Relaxed structures: HfTiS4

Sheets with different numbers of (100) layers were taken from layered HfTiS4, stacked as in the bulk. Indices refer to the conventional cell of the ordered crystal (C2/m). On the hexagonal axes of the simpler crystal in which Ti and Hf aren't told apart, (100) is of the type {0001}. Each sheet stands free in vacuum, and its atoms and in-plane lattice relaxed.

HfTiS4 (C2/m), relaxed in rVV10 (our DFT code):
{"group": "C2/m", "cell": {"a": 13.099, "b": 3.566, "c": 6.166, "beta": 117.95}, "sites": [["Hf", "2a", 0, 0, 0], ["S", "4i", 0.1228, 0, 0.7785], ["S", "4i", 0.1256, 0.5, 0.3024], ["Ti", "2d", 0, 0.5, 0.5]]}

HfTiS4 (C2/m), relaxed in r2SCAN+D3(BJ) (our DFT code):
{"group": "C2/m", "cell": {"a": 13.074, "b": 3.526, "c": 6.099, "beta": 117.69}, "sites": [["Hf", "2a", 0, 0, 0], ["S", "4i", 0.1212, 0, 0.777], ["S", "4i", 0.1239, 0.5, 0.3007], ["Ti", "2d", 0, 0.5, 0.5]]}

HfTiS4 (C2/m), relaxed in r2SCAN+rVV10 (our DFT code):
{"group": "C2/m", "cell": {"a": 13.116, "b": 3.53, "c": 6.105, "beta": 117.65}, "sites": [["Hf", "2a", 0, 0, 0], ["S", "4i", 0.1209, 0, 0.7769], ["S", "4i", 0.1236, 0.5, 0.3005], ["Ti", "2d", 0, 0.5, 0.5]]}

A sheet of HfTiS4 (C2/m), 1 layer, relaxed in HSE06+D3 (VASP):
6
Lattice="6.0841 0 0 0 3.5144 0 0 0 15.9057" pbc="T T F"
S 5 1.757 6.517
S 2.096 0 6.555
Hf 0 0 7.953
Ti 3.042 1.757 7.953
S 3.988 0 9.351
S 1.084 1.757 9.389

A sheet of HfTiS4 (C2/m), 1 layer, relaxed in rVV10 (our DFT code):
6
Lattice="6.1673 0 0 0 3.5664 0 0 0 15.9057" pbc="T T F"
S 2.121 0 6.537
S 5.074 1.783 6.497
Hf 0 0 7.953
Ti 3.084 1.783 7.953
S 4.046 0 9.369
S 1.094 1.783 9.409

A sheet of HfTiS4 (C2/m), 1 layer, relaxed in r2SCAN+D3(BJ) (our DFT code):
6
Lattice="6.1103 0 0 0 3.5327 0 0 0 15.9057" pbc="T T F"
S 5.028 1.766 6.515
S 2.101 0 6.553
Hf 0 0 7.953
Ti 3.055 1.766 7.953
S 4.009 0 9.353
S 1.083 1.766 9.391

A sheet of HfTiS4 (C2/m), 1 layer, relaxed in r2SCAN+rVV10 (our DFT code):
6
Lattice="6.1093 0 0 0 3.5321 0 0 0 15.9057" pbc="T T F"
S 5.027 1.766 6.514
S 2.1 0 6.552
Hf 0 0 7.953
Ti 3.055 1.766 7.953
S 4.009 0 9.353
S 1.083 1.766 9.391

A sheet of HfTiS4 (C2/m), 2 layers, relaxed in HSE06+D3 (VASP):
12
Lattice="6.079 0 0 0 3.512 0 0 0 21.6914" pbc="T T F"
S 2.095 0 6.445
S 4.993 1.756 6.405
Hf 6.077 0 7.837
Ti 3.035 1.756 7.851
S 3.987 0 9.244
S 1.078 1.756 9.275
S 1.973 0 12.416
S 5.144 1.756 12.447
Ti 0.016 0 13.84
Hf 3.053 1.756 13.854
S 0.956 1.756 15.246
S 4.137 0 15.286

A sheet of HfTiS4 (C2/m), 2 layers, relaxed in rVV10 (our DFT code):
12
Lattice="6.1655 0 0 0 3.5655 0 0 0 21.6914" pbc="T T F"
S 2.133 0 6.537
S 5.067 1.783 6.484
Hf 6.158 0 7.918
Ti 3.064 1.783 7.978
S 4.058 0 9.373
S 1.088 1.783 9.395
S 2.007 0 12.296
S 5.202 1.783 12.318
Ti 0.03 0 13.714
Hf 3.102 1.783 13.773
S 4.193 0 15.208
S 0.962 1.783 15.154

A sheet of HfTiS4 (C2/m), 2 layers, relaxed in r2SCAN+D3(BJ) (our DFT code):
12
Lattice="6.1051 0 0 0 3.5296 0 0 0 21.6914" pbc="T T F"
S 2.104 0 6.547
S 5.016 1.765 6.501
Hf 6.1 0 7.926
Ti 3.042 1.765 7.963
S 4.012 0 9.35
S 1.075 1.765 9.375
S 1.989 0 12.316
S 5.158 1.765 12.342
Ti 0.023 0 13.728
Hf 3.069 1.765 13.765
S 0.96 1.765 15.144
S 4.153 0 15.19

A sheet of HfTiS4 (C2/m), 2 layers, relaxed in r2SCAN+rVV10 (our DFT code):
12
Lattice="6.107 0 0 0 3.5311 0 0 0 21.6914" pbc="T T F"
S 2.105 0 6.535
S 5.02 1.766 6.491
Hf 6.104 0 7.918
Ti 3.045 1.766 7.949
S 4.013 0 9.34
S 1.077 1.766 9.366
S 1.988 0 12.325
S 5.159 1.766 12.352
Ti 0.02 0 13.743
Hf 3.068 1.766 13.773
S 4.152 0 15.201
S 0.961 1.766 15.156

A sheet of HfTiS4 (C2/m), 3 layers, relaxed in HSE06+D3 (VASP):
18
Lattice="6.0774 0 0 0 3.5111 0 0 0 27.4772" pbc="T T F"
S 2.095 0 6.347
S 4.992 1.756 6.306
Hf 6.075 0 7.738
Ti 3.034 1.756 7.754
S 3.986 0 9.146
S 1.078 1.756 9.177
S 1.969 0 12.306
S 5.143 1.756 12.34
Ti 0.012 0 13.739
Hf 3.051 1.756 13.739
S 0.958 1.756 15.137
S 4.132 0 15.171
S 2.115 0 18.331
S 5.023 1.756 18.3
Hf 0.026 0 19.739
Ti 3.067 1.756 19.723
S 4.006 0 21.13
S 1.109 1.756 21.171

A sheet of HfTiS4 (C2/m), 3 layers, relaxed in rVV10 (our DFT code):
18
Lattice="6.1655 0 0 0 3.5656 0 0 0 27.4772" pbc="T T F"
S 2.132 0 6.538
S 5.064 1.783 6.482
Hf 6.154 0 7.913
Ti 3.058 1.783 7.983
S 4.057 0 9.374
S 1.084 1.783 9.394
S 2.001 0 12.285
S 5.214 1.783 12.318
Ti 0.012 0 13.739
Hf 3.095 1.783 13.739
S 4.188 0 15.192
S 0.975 1.783 15.159
S 2.132 0 18.103
S 5.106 1.783 18.083
Ti 3.132 1.783 19.495
Hf 0.036 0 19.564
S 4.058 0 20.939
S 1.125 1.783 20.996

A sheet of HfTiS4 (C2/m), 3 layers, relaxed in r2SCAN+D3(BJ) (our DFT code):
18
Lattice="6.1024 0 0 0 3.5286 0 0 0 27.4772" pbc="T T F"
S 2.1 0 6.547
S 5.011 1.764 6.501
Hf 6.096 0 7.926
Ti 3.038 1.764 7.965
S 4.007 0 9.351
S 1.071 1.764 9.376
S 1.981 0 12.304
S 5.161 1.764 12.337
Ti 0.012 0 13.739
Hf 3.063 1.764 13.739
S 0.966 1.764 15.14
S 4.145 0 15.173
S 2.119 0 18.126
S 5.055 1.764 18.101
Ti 3.088 1.764 19.512
Hf 0.03 0 19.551
S 4.026 0 20.93
S 1.116 1.764 20.976

A sheet of HfTiS4 (C2/m), 3 layers, relaxed in r2SCAN+rVV10 (our DFT code):
18
Lattice="6.1064 0 0 0 3.5309 0 0 0 27.4772" pbc="T T F"
S 2.104 0 6.522
S 5.019 1.765 6.477
Hf 6.103 0 7.905
Ti 3.044 1.765 7.936
S 4.012 0 9.327
S 1.076 1.765 9.353
S 1.983 0 12.302
S 5.164 1.765 12.335
Ti 0.012 0 13.739
Hf 3.065 1.765 13.739
S 0.966 1.765 15.142
S 4.147 0 15.175
S 5.054 1.765 18.124
S 2.118 0 18.15
Ti 3.086 1.765 19.541
Hf 0.027 0 19.572
S 4.026 0 20.955
S 1.112 1.765 21

A sheet of HfTiS4 (C2/m), 4 layers, relaxed in HSE06+D3 (VASP):
24
Lattice="6.0769 0 0 0 3.5106 0 0 0 33.2629" pbc="T T F"
S 2.096 0 6.249
S 4.993 1.755 6.207
Hf 6.073 0 7.639
Ti 3.032 1.755 7.655
S 3.987 0 9.048
S 1.079 1.755 9.079
S 1.969 0 12.211
S 5.143 1.755 12.245
Ti 0.012 0 13.644
Hf 3.051 1.755 13.643
S 0.958 1.755 15.043
S 4.132 0 15.077
S 2.116 0 18.22
S 5.019 1.755 18.186
Hf 0.023 0 19.62
Ti 3.062 1.755 19.619
S 4.008 0 21.018
S 1.105 1.755 21.052
S 1.995 0 24.184
S 5.163 1.755 24.215
Ti 0.042 0 25.607
Hf 3.077 1.755 25.624
S 0.978 1.755 27.014
S 4.158 0 27.056

A sheet of HfTiS4 (C2/m), 4 layers, relaxed in rVV10 (our DFT code):
24
Lattice="6.1655 0 0 0 3.5657 0 0 0 33.2629" pbc="T T F"
S 2.128 0 6.537
S 5.06 1.783 6.48
Hf 6.149 0 7.91
Ti 3.053 1.783 7.982
S 4.053 0 9.372
S 1.079 1.783 9.393
S 1.998 0 12.284
S 5.213 1.783 12.318
Ti 0.007 0 13.741
Hf 3.091 1.783 13.735
S 4.185 0 15.19
S 0.974 1.783 15.159
S 2.145 0 18.104
S 5.099 1.783 18.073
Hf 0.028 0 19.528
Ti 3.112 1.783 19.522
S 4.072 0 20.945
S 1.121 1.783 20.979
S 2.04 0 23.87
S 5.231 1.783 23.89
Ti 0.066 0 25.281
Hf 3.135 1.783 25.353
S 0.99 1.783 26.726
S 4.224 0 26.783

A sheet of HfTiS4 (C2/m), 4 layers, relaxed in r2SCAN+D3(BJ) (our DFT code):
24
Lattice="6.1013 0 0 0 3.5282 0 0 0 33.2629" pbc="T T F"
S 2.098 0 6.54
S 5.007 1.764 6.494
Hf 6.092 0 7.92
Ti 3.035 1.764 7.957
S 4.004 0 9.344
S 1.069 1.764 9.369
S 1.978 0 12.301
S 5.158 1.764 12.334
Ti 0.01 0 13.736
Hf 3.06 1.764 13.735
S 0.964 1.764 15.138
S 4.142 0 15.169
S 2.123 0 18.125
S 5.046 1.764 18.093
Hf 0.026 0 19.528
Ti 3.077 1.764 19.527
S 4.03 0 20.929
S 1.108 1.764 20.962
S 2.018 0 23.894
S 5.184 1.764 23.919
Ti 0.051 0 25.306
Hf 3.096 1.764 25.343
S 0.989 1.764 26.723
S 4.18 0 26.769

A sheet of HfTiS4 (C2/m), 4 layers, relaxed in r2SCAN+rVV10 (our DFT code):
24
Lattice="6.1061 0 0 0 3.5307 0 0 0 33.2629" pbc="T T F"
S 2.103 0 6.51
S 5.018 1.765 6.465
Hf 6.102 0 7.892
Ti 3.043 1.765 7.924
S 4.011 0 9.315
S 1.076 1.765 9.341
S 1.982 0 12.289
S 5.163 1.765 12.321
Ti 0.011 0 13.726
Hf 3.064 1.765 13.724
S 0.966 1.765 15.129
S 4.146 0 15.161
S 2.123 0 18.134
S 5.049 1.765 18.102
Hf 0.025 0 19.539
Ti 3.078 1.765 19.537
S 4.032 0 20.941
S 1.107 1.765 20.974
S 2.013 0 23.922
S 5.184 1.765 23.948
Ti 0.045 0 25.339
Hf 3.093 1.765 25.37
S 4.177 0 26.798
S 0.985 1.765 26.753
